Pt2S2SeTe (C2/m)

The starting structure is that of PtSe2 (P-3m1), with 1/2 of the Se replaced by S and 1/4 of the Se replaced by Te in one ordered arrangement.

How was it computed?
We optimised the atoms and lattice with plane-wave r2SCAN+D3(BJ) in VASP, keeping the symmetry. For comparison we relaxed it with rev-vdW-DF2 (VASP).

Computing times, on virtual CPUs of a shared Intel Xeon server
Method | k-points | One run
r2SCAN+D3(BJ) (VASP) | 9×9×9 | not given
r2SCAN+D3(BJ) (GPAW) | 9×9×9 | 64 min on 8 CPUs
rev-vdW-DF2 (VASP) | 9×9×9 | not given
One run is the wall time to compute the 12-atom cell from scratch, at fixed geometry with those k-points, plus any analysis of its bands, orbitals and charges, which differs between methods.

The formation energy's elemental references include the S8 molecule. The density of states is a broadened average over interpolated bands, and can be 20% or more from the value at the Fermi level itself.

What does the calculation predict?
Property | Method and value
Formation energy (eV/atom) | r2SCAN+D3(BJ) gives −0.427, rev-vdW-DF2 gives −0.381
Volume per atom (Å³) | r2SCAN+D3(BJ) gives 21.77, rev-vdW-DF2 gives 21.26
Density of states within 0.4 eV of E_F (states/eV per atom) | r2SCAN+D3(BJ) gives 0.16, rev-vdW-DF2 gives 0.28

It has no band gap in r2SCAN+D3(BJ).

Where are the atoms?
The crystal is monoclinic (C2/m). Its primitive cell in fractional coordinates:
a, b, c = 3.695, 6.559, 11.389 Å; α, β, γ = 86.09°, 99.34°, 106.36°
S 0.0983 0.0619 0.1346
S 0.8973 0.4238 0.3708
S 0.1027 0.5762 0.6292
S 0.9017 0.9381 0.8654
Se 0.6278 0.8598 0.3958
Se 0.3722 0.1402 0.6042
Te 0.6381 0.3843 0.8918
Te 0.3619 0.6157 0.1082
Pt 0.0001 0.7445 0.2557
Pt 0.5 0.5 0.5
Pt 0.9999 0.2555 0.7443
Pt 0.5 0 0